Relaxed structures: Ni4InSb

One point defect at a time was put into Ni4InSb: Ni vacancy (next to 2 In, 6 Ni and 3 Sb); In-on-Sb antisite. The perfect cell has 36 atoms. Its lattice was held, and the atoms relaxed.

Ni4InSb (P-6m2), relaxed in PBE (VASP):
{"group": "P-6m2", "cell": {"a": 4.3, "c": 5.281}, "sites": [["In", "1e", "2/3", "1/3", 0], ["Ni", "1c", "1/3", "2/3", 0], ["Ni", "1f", "2/3", "1/3", 0.5], ["Ni", "2g", 0, 0, 0.2511], ["Sb", "1d", "1/3", "2/3", 0.5]]}

A neutral Ni vacancy (next to 2 In, 6 Ni and 3 Sb) in Ni4InSb (P-6m2), 36-atom cell, relaxed in PBE (VASP):
{"group": "P-62m", "cell": {"a": 7.447, "c": 10.561}, "sites": [["In", "2e", 0, 0, 0.2427], ["In", "4h", "1/3", "2/3", 0.2492], ["Ni", "1b", 0, 0, 0.5], ["Ni", "2c", "1/3", "2/3", 0], ["Ni", "2d", "1/3", "2/3", 0.5], ["Ni", "6i", 0, 0.3307, 0.2489], ["Ni", "6i", 0, 0.6615, 0.1232], ["Ni", "6i", 0, 0.6655, 0.3748], ["Sb", "3f", 0, 0.3145, 0], ["Sb", "3g", 0, 0.3328, 0.5]]}

A neutral In-on-Sb antisite in Ni4InSb (P-6m2), 36-atom cell, relaxed in PBE (VASP):
{"group": "P-62m", "cell": {"a": 7.447, "c": 10.561}, "sites": [["In", "1a", 0, 0, 0], ["In", "6i", 0, 0.6682, 0.248], ["Ni", "2e", 0, 0, 0.2575], ["Ni", "3f", 0, 0.6605, 0], ["Ni", "3g", 0, 0.6666, 0.5], ["Ni", "4h", "1/3", "2/3", 0.2512], ["Ni", "6i", 0, 0.3343, 0.1247], ["Ni", "6i", 0, 0.3345, 0.3755], ["Sb", "1b", 0, 0, 0.5], ["Sb", "2c", "1/3", "2/3", 0], ["Sb", "2d", "1/3", "2/3", 0.5]]}
